Relaxed structures: InGa5P2Sb4

Hydrostatic pressure was applied to InGa5P2Sb4. The atoms and the lattice relaxed at each pressure.

InGa5P2Sb4 (P3m1), relaxed in PBEsol (VASP):
{"group": "P3m1", "cell": {"a": 4.195, "c": 20.904}, "sites": [["Ga", "1a", 0, 0, 0.1879], ["Ga", "1a", 0, 0, 0.4786], ["Ga", "1c", "2/3", "1/3", 0.0158], ["Ga", "1c", "2/3", "1/3", 0.3333], ["Ga", "1c", "2/3", "1/3", 0.6514], ["In", "1a", 0, 0, 0.8367], ["P", "1a", 0, 0, 0.3011], ["P", "1c", "2/3", "1/3", 0.4475], ["Sb", "1a", 0, 0, 0.6063], ["Sb", "1a", 0, 0, 0.9702], ["Sb", "1c", "2/3", "1/3", 0.1418], ["Sb", "1c", "2/3", "1/3", 0.7774]]}

InGa5P2Sb4 (P3m1), relaxed in SG4 (VASP):
{"group": "P3m1", "cell": {"a": 4.185, "c": 20.867}, "sites": [["Ga", "1a", 0, 0, 0.1884], ["Ga", "1a", 0, 0, 0.478], ["Ga", "1c", "2/3", "1/3", 0.0162], ["Ga", "1c", "2/3", "1/3", 0.3333], ["Ga", "1c", "2/3", "1/3", 0.651], ["In", "1a", 0, 0, 0.8369], ["P", "1a", 0, 0, 0.3015], ["P", "1c", "2/3", "1/3", 0.4474], ["Sb", "1a", 0, 0, 0.6058], ["Sb", "1a", 0, 0, 0.9705], ["Sb", "1c", "2/3", "1/3", 0.1421], ["Sb", "1c", "2/3", "1/3", 0.777]]}

InGa5P2Sb4 (P3m1), at 1 GPa, relaxed in PBEsol (VASP):
{"group": "P3m1", "cell": {"a": 4.169, "c": 20.802}, "sites": [["Ga", "1a", 0, 0, 0.188], ["Ga", "1a", 0, 0, 0.4784], ["Ga", "1c", "2/3", "1/3", 0.0159], ["Ga", "1c", "2/3", "1/3", 0.3333], ["Ga", "1c", "2/3", "1/3", 0.6513], ["In", "1a", 0, 0, 0.8369], ["P", "1a", 0, 0, 0.3013], ["P", "1c", "2/3", "1/3", 0.4475], ["Sb", "1a", 0, 0, 0.606], ["Sb", "1a", 0, 0, 0.9702], ["Sb", "1c", "2/3", "1/3", 0.1418], ["Sb", "1c", "2/3", "1/3", 0.7771]]}

InGa5P2Sb4 (P3m1), at 1 GPa, relaxed in SG4 (VASP):
{"group": "P3m1", "cell": {"a": 4.16, "c": 20.769}, "sites": [["Ga", "1a", 0, 0, 0.1886], ["Ga", "1a", 0, 0, 0.4779], ["Ga", "1c", "2/3", "1/3", 0.0163], ["Ga", "1c", "2/3", "1/3", 0.3333], ["Ga", "1c", "2/3", "1/3", 0.6509], ["In", "1a", 0, 0, 0.8371], ["P", "1a", 0, 0, 0.3018], ["P", "1c", "2/3", "1/3", 0.4475], ["Sb", "1a", 0, 0, 0.6055], ["Sb", "1a", 0, 0, 0.9705], ["Sb", "1c", "2/3", "1/3", 0.1421], ["Sb", "1c", "2/3", "1/3", 0.7767]]}

InGa5P2Sb4 (P3m1), at 2 GPa, relaxed in r2SCAN (VASP):
{"group": "P3m1", "cell": {"a": 4.164, "c": 20.795}, "sites": [["Ga", "1a", 0, 0, 0.1879], ["Ga", "1a", 0, 0, 0.4788], ["Ga", "1c", "2/3", "1/3", 0.016], ["Ga", "1c", "2/3", "1/3", 0.3334], ["Ga", "1c", "2/3", "1/3", 0.6513], ["In", "1a", 0, 0, 0.8369], ["P", "1a", 0, 0, 0.301], ["P", "1c", "2/3", "1/3", 0.4475], ["Sb", "1a", 0, 0, 0.6062], ["Sb", "1a", 0, 0, 0.9703], ["Sb", "1c", "2/3", "1/3", 0.1417], ["Sb", "1c", "2/3", "1/3", 0.777]]}

InGa5P2Sb4 (P3m1), at 2 GPa, relaxed in PBEsol (VASP):
{"group": "P3m1", "cell": {"a": 4.146, "c": 20.705}, "sites": [["Ga", "1a", 0, 0, 0.1883], ["Ga", "1a", 0, 0, 0.4782], ["Ga", "1c", "2/3", "1/3", 0.0161], ["Ga", "1c", "2/3", "1/3", 0.3333], ["Ga", "1c", "2/3", "1/3", 0.6512], ["In", "1a", 0, 0, 0.8371], ["P", "1a", 0, 0, 0.3015], ["P", "1c", "2/3", "1/3", 0.4476], ["Sb", "1a", 0, 0, 0.6058], ["Sb", "1a", 0, 0, 0.9702], ["Sb", "1c", "2/3", "1/3", 0.1418], ["Sb", "1c", "2/3", "1/3", 0.7769]]}

InGa5P2Sb4 (P3m1), at 2 GPa, relaxed in SG4 (VASP):
{"group": "P3m1", "cell": {"a": 4.136, "c": 20.678}, "sites": [["Ga", "1a", 0, 0, 0.1888], ["Ga", "1a", 0, 0, 0.4777], ["Ga", "1c", "2/3", "1/3", 0.0165], ["Ga", "1c", "2/3", "1/3", 0.3333], ["Ga", "1c", "2/3", "1/3", 0.6508], ["In", "1a", 0, 0, 0.8373], ["P", "1a", 0, 0, 0.302], ["P", "1c", "2/3", "1/3", 0.4476], ["Sb", "1a", 0, 0, 0.6052], ["Sb", "1a", 0, 0, 0.9704], ["Sb", "1c", "2/3", "1/3", 0.1421], ["Sb", "1c", "2/3", "1/3", 0.7764]]}

InGa5P2Sb4 (P3m1), at 3 GPa, relaxed in r2SCAN (VASP):
{"group": "P3m1", "cell": {"a": 4.142, "c": 20.707}, "sites": [["Ga", "1a", 0, 0, 0.1881], ["Ga", "1a", 0, 0, 0.4786], ["Ga", "1c", "2/3", "1/3", 0.0161], ["Ga", "1c", "2/3", "1/3", 0.3334], ["Ga", "1c", "2/3", "1/3", 0.6513], ["In", "1a", 0, 0, 0.8371], ["P", "1a", 0, 0, 0.3011], ["P", "1c", "2/3", "1/3", 0.4476], ["Sb", "1a", 0, 0, 0.606], ["Sb", "1a", 0, 0, 0.9703], ["Sb", "1c", "2/3", "1/3", 0.1417], ["Sb", "1c", "2/3", "1/3", 0.7768]]}

InGa5P2Sb4 (P3m1), at 3 GPa, relaxed in PBEsol (VASP):
{"group": "P3m1", "cell": {"a": 4.124, "c": 20.618}, "sites": [["Ga", "1a", 0, 0, 0.1884], ["Ga", "1a", 0, 0, 0.4781], ["Ga", "1c", "2/3", "1/3", 0.0162], ["Ga", "1c", "2/3", "1/3", 0.3333], ["Ga", "1c", "2/3", "1/3", 0.6511], ["In", "1a", 0, 0, 0.8372], ["P", "1a", 0, 0, 0.3017], ["P", "1c", "2/3", "1/3", 0.4477], ["Sb", "1a", 0, 0, 0.6055], ["Sb", "1a", 0, 0, 0.9702], ["Sb", "1c", "2/3", "1/3", 0.1419], ["Sb", "1c", "2/3", "1/3", 0.7766]]}

InGa5P2Sb4 (P3m1), at 3 GPa, relaxed in SG4 (VASP):
{"group": "P3m1", "cell": {"a": 4.114, "c": 20.591}, "sites": [["Ga", "1a", 0, 0, 0.1891], ["Ga", "1a", 0, 0, 0.4774], ["Ga", "1c", "2/3", "1/3", 0.0167], ["Ga", "1c", "2/3", "1/3", 0.3333], ["Ga", "1c", "2/3", "1/3", 0.6507], ["In", "1a", 0, 0, 0.8375], ["P", "1a", 0, 0, 0.3022], ["P", "1c", "2/3", "1/3", 0.4476], ["Sb", "1a", 0, 0, 0.6049], ["Sb", "1a", 0, 0, 0.9704], ["Sb", "1c", "2/3", "1/3", 0.1422], ["Sb", "1c", "2/3", "1/3", 0.7761]]}

InGa5P2Sb4 (P3m1), at 4 GPa, relaxed in r2SCAN (VASP):
{"group": "P3m1", "cell": {"a": 4.122, "c": 20.628}, "sites": [["Ga", "1a", 0, 0, 0.1882], ["Ga", "1a", 0, 0, 0.4785], ["Ga", "1c", "2/3", "1/3", 0.0162], ["Ga", "1c", "2/3", "1/3", 0.3334], ["Ga", "1c", "2/3", "1/3", 0.6512], ["In", "1a", 0, 0, 0.8372], ["P", "1a", 0, 0, 0.3013], ["P", "1c", "2/3", "1/3", 0.4476], ["Sb", "1a", 0, 0, 0.6058], ["Sb", "1a", 0, 0, 0.9703], ["Sb", "1c", "2/3", "1/3", 0.1417], ["Sb", "1c", "2/3", "1/3", 0.7766]]}

InGa5P2Sb4 (P3m1), at 4 GPa, relaxed in PBEsol (VASP):
{"group": "P3m1", "cell": {"a": 4.103, "c": 20.536}, "sites": [["Ga", "1a", 0, 0, 0.1886], ["Ga", "1a", 0, 0, 0.4779], ["Ga", "1c", "2/3", "1/3", 0.0164], ["Ga", "1c", "2/3", "1/3", 0.3333], ["Ga", "1c", "2/3", "1/3", 0.651], ["In", "1a", 0, 0, 0.8374], ["P", "1a", 0, 0, 0.3019], ["P", "1c", "2/3", "1/3", 0.4477], ["Sb", "1a", 0, 0, 0.6053], ["Sb", "1a", 0, 0, 0.9702], ["Sb", "1c", "2/3", "1/3", 0.1419], ["Sb", "1c", "2/3", "1/3", 0.7764]]}

InGa5P2Sb4 (P3m1), at 4 GPa, relaxed in SG4 (VASP):
{"group": "P3m1", "cell": {"a": 4.093, "c": 20.516}, "sites": [["Ga", "1a", 0, 0, 0.1895], ["Ga", "1a", 0, 0, 0.4769], ["Ga", "1c", "2/3", "1/3", 0.017], ["Ga", "1c", "2/3", "1/3", 0.3333], ["Ga", "1c", "2/3", "1/3", 0.6504], ["In", "1a", 0, 0, 0.8378], ["P", "1a", 0, 0, 0.3026], ["P", "1c", "2/3", "1/3", 0.4476], ["Sb", "1a", 0, 0, 0.6044], ["Sb", "1a", 0, 0, 0.9705], ["Sb", "1c", "2/3", "1/3", 0.1424], ["Sb", "1c", "2/3", "1/3", 0.7757]]}
